Relaxed structures: Hf2Ti3CN4

The amount of Zr in Hf2Ti3CN4 was varied, by putting it in place of one Hf atom (next to 6 N) in cells of 30 and 20 atoms. In each cell the atoms and the lattice relaxed.

Zr substituting for Hf (next to 6 N) in Hf2Ti3CN4 (R3m), 16.7% Zr, relaxed in PBE (VASP):
30
Lattice="-4.6752 -2.6992 0.0006 -0.0004 -5.3977 0.0003 1.5571 0.899 12.6491" pbc="T T T"
N -1.58 -4.51 1.296
N -3.096 -1.812 1.297
N 0 -1.775 1.296
Hf -3.118 -3.6 2.646
Hf -1.559 -0.9 2.646
Zr -0.001 -3.599 2.66
N -3.09 -5.382 3.965
N -1.586 -2.683 3.964
N 0 -0.031 3.964
Ti -3.116 -7.196 5.18
Ti -1.56 -4.499 5.182
Ti 0.001 -1.799 5.179
N -3.118 -3.599 6.382
N -0.001 -3.599 6.373
N -1.559 -0.901 6.381
Ti -3.123 -5.401 7.578
Ti -0.001 -5.395 7.575
Ti -1.557 -2.701 7.575
N -3.119 -7.197 8.754
N -1.559 -4.499 8.753
N -0.001 -1.8 8.754
Ti -3.118 -3.597 10.01
Ti -0.003 -3.6 10.012
Ti -1.558 -0.902 10.009
C -3.119 -5.399 11.22
C -1.559 -2.7 11.22
C -0.001 0 11.219
Hf -3.118 -7.196 12.545
Hf -1.561 -4.499 12.544
Hf 0.001 -1.801 12.545
